Relaxed structures: MgGeO3

Hydrostatic pressure was applied to MgGeO3. The atoms and the lattice relaxed at each pressure.

MgGeO3 (P4mm), at 0.5 GPa, relaxed in PBE+D3(BJ) (VASP):
{"group": "P4mm", "cell": {"a": 3.489, "c": 4.66}, "sites": [["Ge", "1a", 0, 0, 0.1357], ["Mg", "1b", 0.5, 0.5, 0.7423], ["O", "1a", 0, 0, 0.5095], ["O", "2c", 0, 0.5, 0.9862]]}

MgGeO3 (P4mm), at 1 GPa, relaxed in PBE+D3(BJ) (VASP):
{"group": "P4mm", "cell": {"a": 3.485, "c": 4.649}, "sites": [["Ge", "1a", 0, 0, 0.1357], ["Mg", "1b", 0.5, 0.5, 0.7414], ["O", "1a", 0, 0, 0.5103], ["O", "2c", 0, 0.5, 0.9863]]}

MgGeO3 (P4mm), at 1.5 GPa, relaxed in PBE+D3(BJ) (VASP):
{"group": "P4mm", "cell": {"a": 3.482, "c": 4.638}, "sites": [["Ge", "1a", 0, 0, 0.1357], ["Mg", "1b", 0.5, 0.5, 0.7405], ["O", "1a", 0, 0, 0.5111], ["O", "2c", 0, 0.5, 0.9864]]}
